Relaxed structures: Ga3N2P

Hydrostatic pressure was applied to Ga3N2P. The atoms and the lattice relaxed at each pressure.

Ga3N2P (P63mc), relaxed in PBEsol (VASP):
{"group": "P6_3mc", "cell": {"a": 3.384, "c": 16.925}, "sites": [["Ga", "2b", "1/3", "2/3", 0.0007], ["Ga", "2b", "1/3", "2/3", 0.352], ["Ga", "2b", "1/3", "2/3", 0.6499], ["N", "2b", "1/3", "2/3", 0.1162], ["N", "2b", "1/3", "2/3", 0.4673], ["P", "2b", "1/3", "2/3", 0.789]]}

Ga3N2P (P63mc), relaxed in AM05 (SIESTA):
{"group": "P6_3mc", "cell": {"a": 3.404, "c": 17.003}, "sites": [["Ga", "2b", "1/3", "2/3", 0.0005], ["Ga", "2b", "1/3", "2/3", 0.3518], ["Ga", "2b", "1/3", "2/3", 0.6498], ["N", "2b", "1/3", "2/3", 0.1162], ["N", "2b", "1/3", "2/3", 0.4675], ["P", "2b", "1/3", "2/3", 0.7891]]}

Ga3N2P (P63mc), at 1.5 GPa, relaxed in PBEsol (VASP):
{"group": "P6_3mc", "cell": {"a": 3.37, "c": 16.872}, "sites": [["Ga", "2b", "1/3", "2/3", 0.0006], ["Ga", "2b", "1/3", "2/3", 0.3521], ["Ga", "2b", "1/3", "2/3", 0.6499], ["N", "2b", "1/3", "2/3", 0.1163], ["N", "2b", "1/3", "2/3", 0.4674], ["P", "2b", "1/3", "2/3", 0.7888]]}

Ga3N2P (P63mc), at 1.5 GPa, relaxed in AM05 (SIESTA):
{"group": "P6_3mc", "cell": {"a": 3.391, "c": 16.944}, "sites": [["Ga", "2b", "1/3", "2/3", 0.0005], ["Ga", "2b", "1/3", "2/3", 0.3519], ["Ga", "2b", "1/3", "2/3", 0.6498], ["N", "2b", "1/3", "2/3", 0.1163], ["N", "2b", "1/3", "2/3", 0.4676], ["P", "2b", "1/3", "2/3", 0.7889]]}

Ga3N2P (P63mc), at 3 GPa, relaxed in PBEsol (VASP):
{"group": "P6_3mc", "cell": {"a": 3.357, "c": 16.821}, "sites": [["Ga", "2b", "1/3", "2/3", 0.0006], ["Ga", "2b", "1/3", "2/3", 0.3521], ["Ga", "2b", "1/3", "2/3", 0.6499], ["N", "2b", "1/3", "2/3", 0.1163], ["N", "2b", "1/3", "2/3", 0.4675], ["P", "2b", "1/3", "2/3", 0.7886]]}

Ga3N2P (P63mc), at 3 GPa, relaxed in AM05 (SIESTA):
{"group": "P6_3mc", "cell": {"a": 3.376, "c": 16.89}, "sites": [["Ga", "2b", "1/3", "2/3", 0.0005], ["Ga", "2b", "1/3", "2/3", 0.3519], ["Ga", "2b", "1/3", "2/3", 0.6498], ["N", "2b", "1/3", "2/3", 0.1163], ["N", "2b", "1/3", "2/3", 0.4677], ["P", "2b", "1/3", "2/3", 0.7887]]}

Ga3N2P (P63mc), at 6 GPa, relaxed in PBEsol (VASP):
{"group": "P6_3mc", "cell": {"a": 3.333, "c": 16.727}, "sites": [["Ga", "2b", "1/3", "2/3", 0.0006], ["Ga", "2b", "1/3", "2/3", 0.3522], ["Ga", "2b", "1/3", "2/3", 0.6499], ["N", "2b", "1/3", "2/3", 0.1164], ["N", "2b", "1/3", "2/3", 0.4676], ["P", "2b", "1/3", "2/3", 0.7882]]}

Ga3N2P (P63mc), at 6 GPa, relaxed in AM05 (SIESTA):
{"group": "P6_3mc", "cell": {"a": 3.35, "c": 16.789}, "sites": [["Ga", "2b", "1/3", "2/3", 0.0005], ["Ga", "2b", "1/3", "2/3", 0.3521], ["Ga", "2b", "1/3", "2/3", 0.6497], ["N", "2b", "1/3", "2/3", 0.1164], ["N", "2b", "1/3", "2/3", 0.4679], ["P", "2b", "1/3", "2/3", 0.7884]]}
